Magnetic moments of Tb4NiZn (F-43m)

The starting structure is that of Tb4RhIn (F-43m), with Rh replaced by Ni, and In replaced by Zn.

VASP relaxed the atoms and the lattice in PBE, with PBE PAW potentials (Ni_pv, Zn, Tb_3), a 520 eV cutoff, Gaussian smearing of 0.1 eV and 4×4×4 k-points along the computed cell's own vectors. The spins are collinear and spin–orbit coupling is left out, so no moment has an orbital part. An atom's moment is the part within a sphere round it, so the atoms' moments needn't add up to the cell's.

Computing times, on virtual CPUs of a shared server
Method | k-points | Work | Runs | Total CPU time
PBE (VASP) | 4×4×4 | 1 cell of 24 atoms, relaxed | 4 | 5.4 h
A total includes any relaxation, mostly from another method's geometry, and further runs for band edges, spin states, other properties or references, whose cells and meshes can differ.

The 4f electrons of Tb are frozen in the core, as in Tb³⁺, so no computed moment includes theirs. By Hund's rules the free ion has 9 μB, from spin and orbit together, and a crystal's field can lower that. The PBE formation energy is against the pure elements, each relaxed by the same method, and has no fitted corrections. In a test on known compounds, such values lay typically 0.05 eV per atom from measured enthalpies, and over 0.18 in one case of ten. It doesn't show whether the crystal is stable against other compounds.

The crystal is cubic, F-43m (No. 216), with a = 13.337 Å. These and the sites are of the conventional cell, and the computed one has 24 atoms.

Element | Site | Position | Spin moment in PBE, without the 4f electrons of Tb (μB)
Ni | 16e | 0.1069, 0.1069, 0.8931 | 0.00
Zn | 16e | 0.1714, 0.1714, 0.3286 | 0.00
Tb | 24g | 0.0585, 1/4, 3/4 | 0.00
Tb | 16e | 0.1018, 0.1018, 0.1018 | 0.00
Tb | 24f | 0, 0, 0.3143 | 0.00

Property | Method and value
Net spin moment of the 24-atom cell, without the 4f electrons of Tb | PBE gives 0.00 μB
Formation energy | PBE gives −0.274 eV/atom
Volume | PBE gives 24.71 Å³ per atom

In PBE the state given has no atom with a moment of 0.1 μB or more, and no gap or one of under 0.1 eV. Its spins started with sizes of 1.5 μB on Ni. The crystal was first relaxed from a start with parallel spins, and two other patterns of signs were then tried at that geometry. Both ended with much the same moments as the first. An order that wasn't tried may lie lower. The relaxation kept the symmetry of the atoms and their starting spins. Any distortions of under 0.02 Å were then averaged out.